Relaxed structures: SmCoSi

In SmCoSi, every Si atom was replaced by Ga, Ge or Sn. Each began in the structure of SmCoSi, and the atoms and the lattice relaxed within its symmetry.

SmCoGe (P4/nmm), held on the lattice of SmCoSi, spin-polarized, relaxed in PBEsol (VASP):
{"group": "P4/nmm", "origin": 2, "cell": {"a": 3.875, "c": 7.068}, "sites": [["Co", "2a", 0.25, 0.75, 0], ["Ge", "2c", 0.25, 0.25, 0.1828], ["Sm", "2c", 0.25, 0.25, 0.6618]]}
